Mn2SbBi (P-6m2)

The starting structure is that of MnBi (P6_3/mmc), with 1/2 of the Bi replaced by Sb in one ordered arrangement.

How was it computed?
We optimised the atoms and lattice with plane-wave PBE in Quantum ESPRESSO, keeping the symmetry. For comparison we relaxed it with the machine-learned potential MACE-MPA-0.

Computing times, on virtual CPUs of a shared server
Method | k-points | One run
PBE (Quantum ESPRESSO) | 10×10×6 | 53 s on 8 CPUs
MACE-MPA-0 | n/a | under 1 s on 1 CPU
One run is the wall time to compute the 4-atom cell from scratch, at fixed geometry with those k-points, plus any analysis of its bands, orbitals and charges, which differs between methods.

The density of states is a broadened average over interpolated bands, and can be 20% or more from the value at the Fermi level itself. The formation energy's elemental references include antiferromagnetic fcc Mn. Bulk Mn2SbBi was computed with parallel spins. At its relaxed geometry under PBE, the lower of two antiparallel starts ends about 110 meV per magnetic atom higher, and no other order was tried.

Where are the atoms?
The crystal is hexagonal (P-6m2). Its primitive cell in extended XYZ format, in Å:
4
Lattice="4.2006 0 0 -2.1003 3.6378 0 0 0 5.7153" pbc="T T T"
Mn 0 0 1.477
Mn 0 0 4.238
Sb 0 2.425 2.858
Bi 2.1 1.213 0

What is known of its stability?
At 0 K, MACE-MPA-0 finds no imaginary vibration in a supercell of 32 atoms. In PBE it is unstable against its elements.

What does the calculation predict?
Formation energy (eV/atom): PBE gives 0.084, MACE-MPA-0 gives 0.046
Bulk modulus (GPa): MACE-MPA-0 gives 62
Density of states within 0.4 eV of E_F (states/eV per atom): PBE gives 0.56